Trigonal Cs4NbPtF12 from first principles

This crystal was modelled from Cs4IrPtF12 (P-3m1; itself made from Cs2IrF6 by substitution) by replacing Ir by Nb.

PBE: plane-wave DFT, gave the structure
SevenNet-l3i5: machine-learned potential, relaxed for itself

Computing times, on virtual CPUs of a shared Intel Xeon (Granite Rapids) server
Method | k-points | One run
PBE | 6×6×3 | 2 min on 1 CPU
r2SCAN | 6×6×3 | 2 min on 1 CPU
SevenNet-l3i5 | n/a | under 1 s on 1 CPU
One run is the wall time to compute the 18-atom cell from scratch, at fixed geometry with those k-points, plus any analysis of its bands, orbitals and charges, which differs between methods.

The density of states is a broadened average over interpolated bands, and can be 20% or more from the value at the Fermi level itself.

The crystal is trigonal (P-3m1). Its primitive cell in POSCAR format:
Cs4NbPtF12
1.0
6.4016 0 0
-3.2008 5.5439 0
0 0 10.8925
F Cs Nb Pt
12 4 1 1
Direct
0.2889 0.1444 0.1009
0.8556 0.7111 0.1009
0.7111 0.8556 0.8991
0.8556 0.1444 0.1009
0.1444 0.2889 0.8991
0.1444 0.8556 0.8991
0.3084 0.1542 0.605
0.8458 0.6916 0.605
0.6916 0.8458 0.395
0.8458 0.1542 0.605
0.1542 0.3084 0.395
0.1542 0.8458 0.395
0.6667 0.3333 0.8122
0.3333 0.6667 0.1878
0.6667 0.3333 0.3852
0.3333 0.6667 0.6148
0 0 0
0 0 0.5

Property | Method and value
Formation energy (eV/atom) | PBE gives −2.607, SevenNet-l3i5 gives −2.674
Volume per atom (Å³) | PBE gives 21.48, SevenNet-l3i5 gives 21.86
Bulk modulus (GPa) | SevenNet-l3i5 gives 11
Density of states within 0.4 eV of E_F (states/eV per atom) | PBE gives 0.34

It has no band gap in PBE, and the states at the Fermi level are mainly Nb d, Pt d and F p.

At 0 K, SevenNet-l3i5 finds no imaginary vibration in a supercell of 72 atoms.